Crystal record: ZrPt2Si3 (Pmc21)

This crystal was built from VPt2Si3 (Pmc21; itself made from MoPt2Si3 by substitution) by replacing V by Zr.

Method
Structure relaxed by r2SCAN in the program VASP. Relaxed separately: LDA (VASP) and the machine-learned potential PET-OMat-S.

Computing times, on virtual CPUs of a shared server
Method | k-points | One run
r2SCAN (VASP) | 9×4×6 | 3.2 min on 8 CPUs
LDA (VASP) | 9×4×6 | 2.3 min on 4 CPUs
PET-OMat-S | n/a | under 1 s on 1 CPU
One run is the wall time to compute the 12-atom cell from scratch, at fixed geometry with those k-points, plus any analysis of its bands, orbitals and charges, which differs between methods.

The density of states is a broadened average over interpolated bands, and can be 20% or more from the value at the Fermi level itself.

Structure
{"space_group": "Pmc21 (No. 26)", "abc_angstrom": [3.657, 9.717, 5.504], "angles": [90, 90, 90], "sites": [["Si", "2b", 0.5, 0.5825, 0.3956], ["Si", "2b", 0.5, 0.2029, 0.3086], ["Si", "2a", 0, 0.1128, 0.6417], ["Zr", "2a", 0, 0.3869, 0.4821], ["Pt", "2a", 0, 0.7262, 0.4872], ["Pt", "2b", 0.5, 0.0357, 0.9835]]}

Properties
Property | r2SCAN | LDA | PET-OMat-S
Formation energy (eV/atom) | −0.687 | −0.739 | −0.665
Volume per atom (Å³) | 16.30 | 15.80 | 16.42
Density of states within 0.4 eV of E_F (states/eV per atom) | 0.36 | 0.42 | n/a

It has no band gap in r2SCAN, and the states at the Fermi level are mainly Zr d and Pt d.

Stability
At 0 K, PET-OMat-S finds it unstable against strain.